Relaxed structures: KLiSO4

One point defect at a time was put into KLiSO4: Li vacancy; O vacancy (2-fold site); Cu interstitial. The perfect cell has 42 atoms. Its lattice was held, and the atoms relaxed.

A neutral Li vacancy in KLiSO4 (P63), 42-atom cell, spin-polarized, relaxed in r2SCAN:
{"group": "P3", "cell": {"a": 8.852, "c": 8.709}, "sites": [["K", "3d", 0.3144, 0.3064, 0.0029], ["K", "3d", 0.3234, 0.3226, 0.4945], ["Li", "1b", "1/3", "2/3", 0.1824], ["Li", "1c", "2/3", "1/3", 0.1842], ["Li", "3d", 0.0028, 0.3438, 0.6841], ["O", "1a", 0, 0, 0.9477], ["O", "1b", "1/3", "2/3", 0.9683], ["O", "1c", "2/3", "1/3", 0.968], ["O", "3d", 0.0113, 0.3564, 0.4659], ["O", "3d", 0.0888, 0.5295, 0.236], ["O", "3d", 0.0974, 0.2612, 0.2393], ["O", "3d", 0.182, 0.0802, 0.7223], ["O", "3d", 0.2413, 0.7573, 0.7438], ["O", "3d", 0.4318, 0.1807, 0.2481], ["O", "3d", 0.5725, 0.4218, 0.743], ["S", "1a", 0, 0, 0.7788], ["S", "1b", "1/3", "2/3", 0.7987], ["S", "1c", "2/3", "1/3", 0.798], ["S", "3d", 0.0045, 0.3481, 0.2959]]}

A neutral Li vacancy in KLiSO4 (P63), 42-atom cell, spin-polarized, relaxed in PBEsol:
{"group": "P3", "cell": {"a": 8.871, "c": 8.709}, "sites": [["K", "3d", 0.3122, 0.3048, 0.0053], ["K", "3d", 0.3229, 0.3227, 0.493], ["Li", "1b", "1/3", "2/3", 0.1835], ["Li", "1c", "2/3", "1/3", 0.1859], ["Li", "3d", 0.0027, 0.344, 0.6847], ["O", "1a", 0, 0, 0.9467], ["O", "1b", "1/3", "2/3", 0.9689], ["O", "1c", "2/3", "1/3", 0.9691], ["O", "3d", 0.0113, 0.3591, 0.4667], ["O", "3d", 0.088, 0.5309, 0.2347], ["O", "3d", 0.0988, 0.2623, 0.2408], ["O", "3d", 0.1827, 0.0815, 0.7201], ["O", "3d", 0.2406, 0.7572, 0.7434], ["O", "3d", 0.4314, 0.181, 0.2478], ["O", "3d", 0.5712, 0.421, 0.7431], ["S", "1a", 0, 0, 0.7768], ["S", "1b", "1/3", "2/3", 0.7985], ["S", "1c", "2/3", "1/3", 0.7982], ["S", "3d", 0.005, 0.3494, 0.2957]]}

A neutral O vacancy (2-fold site) in KLiSO4 (P63), 42-atom cell, relaxed in r2SCAN:
{"group": "P3", "cell": {"a": 8.852, "c": 8.709}, "sites": [["K", "3d", 0.3344, 0.3311, 0.5013], ["K", "3d", 0.351, 0.3492, 0.9928], ["Li", "1a", 0, 0, 0.1673], ["Li", "1b", "1/3", "2/3", 0.1877], ["Li", "1c", "2/3", "1/3", 0.1804], ["Li", "3d", 0.0008, 0.3195, 0.6852], ["O", "1b", "1/3", "2/3", 0.9644], ["O", "1c", "2/3", "1/3", 0.9561], ["O", "3d", 0.0055, 0.307, 0.4587], ["O", "3d", 0.085, 0.2385, 0.2137], ["O", "3d", 0.0948, 0.5146, 0.2502], ["O", "3d", 0.1838, 0.0929, 0.7671], ["O", "3d", 0.2395, 0.4842, 0.7388], ["O", "3d", 0.4296, 0.1838, 0.2402], ["O", "3d", 0.5647, 0.1512, 0.7301], ["S", "1a", 0, 0, 0.8338], ["S", "1b", "1/3", "2/3", 0.7936], ["S", "1c", "2/3", "1/3", 0.7854], ["S", "3d", 0.0003, 0.3268, 0.2901]]}

A neutral O vacancy (2-fold site) in KLiSO4 (P63), 42-atom cell, relaxed in PBEsol:
{"group": "P3", "cell": {"a": 8.871, "c": 8.709}, "sites": [["K", "3d", 0.3336, 0.3296, 0.5019], ["K", "3d", 0.3521, 0.3503, 0.9925], ["Li", "1a", 0, 0, 0.1653], ["Li", "1b", "1/3", "2/3", 0.1901], ["Li", "1c", "2/3", "1/3", 0.1817], ["Li", "3d", 0.0012, 0.3185, 0.6861], ["O", "1b", "1/3", "2/3", 0.9653], ["O", "1c", "2/3", "1/3", 0.9557], ["O", "3d", 0.0067, 0.3018, 0.4585], ["O", "3d", 0.085, 0.239, 0.209], ["O", "3d", 0.0942, 0.5146, 0.2524], ["O", "3d", 0.1844, 0.0947, 0.7689], ["O", "3d", 0.2404, 0.4836, 0.7385], ["O", "3d", 0.4295, 0.185, 0.241], ["O", "3d", 0.5642, 0.1507, 0.7285], ["S", "1a", 0, 0, 0.8359], ["S", "1b", "1/3", "2/3", 0.7936], ["S", "1c", "2/3", "1/3", 0.7842], ["S", "3d", 0.0003, 0.3254, 0.2897]]}
